Relaxed structures: SiF4

Hydrostatic pressure was applied to SiF4. The atoms and the lattice relaxed at each pressure.

SiF4 (I-43m), relaxed in r2SCAN+D3(BJ) (our DFT code) (doubtful):
{"group": "I-43m", "cell": {"a": 5.293}, "sites": [["F", "8c", 0.1703, 0.1703, 0.8297], ["Si", "2a", 0, 0, 0]]}

SiF4 (I-43m), relaxed in rVV10 (our DFT code):
{"group": "I-43m", "cell": {"a": 5.338}, "sites": [["F", "8c", 0.1709, 0.1709, 0.8291], ["Si", "2a", 0, 0, 0]]}

SiF4 (I-43m), relaxed in LDA (ABINIT):
{"group": "I-43m", "cell": {"a": 5.124}, "sites": [["F", "8c", 0.1751, 0.1751, 0.8249], ["Si", "2a", 0, 0, 0]]}

SiF4 (I-43m), relaxed in HSE06+D3 (VASP):
{"group": "I-43m", "cell": {"a": 5.427}, "sites": [["F", "8c", 0.1664, 0.1664, 0.8336], ["Si", "2a", 0, 0, 0]]}

SiF4 (I-43m), at 2 GPa, relaxed in r2SCAN+D3(BJ) (our DFT code) (doubtful):
{"group": "I-43m", "cell": {"a": 5.083}, "sites": [["F", "8c", 0.1771, 0.1771, 0.8229], ["Si", "2a", 0, 0, 0]]}

SiF4 (I-43m), at 2 GPa, relaxed in rVV10 (our DFT code):
{"group": "I-43m", "cell": {"a": 5.128}, "sites": [["F", "8c", 0.1777, 0.1777, 0.8223], ["Si", "2a", 0, 0, 0]]}

SiF4 (I-43m), at 2 GPa, relaxed in HSE06+D3 (VASP):
{"group": "I-43m", "cell": {"a": 5.156}, "sites": [["F", "8c", 0.1749, 0.1749, 0.8251], ["Si", "2a", 0, 0, 0]]}

SiF4 (I-43m), at 4 GPa, relaxed in r2SCAN+D3(BJ) (our DFT code) (doubtful):
{"group": "I-43m", "cell": {"a": 4.972}, "sites": [["F", "8c", 0.1808, 0.1808, 0.8192], ["Si", "2a", 0, 0, 0]]}

SiF4 (I-43m), at 4 GPa, relaxed in rVV10 (our DFT code):
{"group": "I-43m", "cell": {"a": 5.016}, "sites": [["F", "8c", 0.1814, 0.1814, 0.8186], ["Si", "2a", 0, 0, 0]]}

SiF4 (I-43m), at 4 GPa, relaxed in HSE06+D3 (VASP):
{"group": "I-43m", "cell": {"a": 5.024}, "sites": [["F", "8c", 0.1793, 0.1793, 0.8207], ["Si", "2a", 0, 0, 0]]}

SiF4 (I-43m), at 6 GPa, relaxed in rVV10 (our DFT code):
{"group": "I-43m", "cell": {"a": 4.936}, "sites": [["F", "8c", 0.1841, 0.1841, 0.8159], ["Si", "2a", 0, 0, 0]]}

SiF4 (I-43m), at 6 GPa, relaxed in HSE06+D3 (VASP):
{"group": "I-43m", "cell": {"a": 4.933}, "sites": [["F", "8c", 0.1824, 0.1824, 0.8176], ["Si", "2a", 0, 0, 0]]}

SiF4 (I-43m), at 8 GPa, relaxed in r2SCAN+D3(BJ) (our DFT code) (doubtful):
{"group": "I-43m", "cell": {"a": 4.833}, "sites": [["F", "8c", 0.1856, 0.1856, 0.8144], ["Si", "2a", 0, 0, 0]]}

SiF4 (I-43m), at 8 GPa, relaxed in rVV10 (our DFT code):
{"group": "I-43m", "cell": {"a": 4.874}, "sites": [["F", "8c", 0.1862, 0.1862, 0.8138], ["Si", "2a", 0, 0, 0]]}

SiF4 (I-43m), at 8 GPa, relaxed in LDA (ABINIT):
{"group": "I-43m", "cell": {"a": 4.746}, "sites": [["F", "8c", 0.1883, 0.1883, 0.8117], ["Si", "2a", 0, 0, 0]]}

SiF4 (I-43m), at 8 GPa, relaxed in HSE06+D3 (VASP):
{"group": "I-43m", "cell": {"a": 4.864}, "sites": [["F", "8c", 0.1848, 0.1848, 0.8152], ["Si", "2a", 0, 0, 0]]}
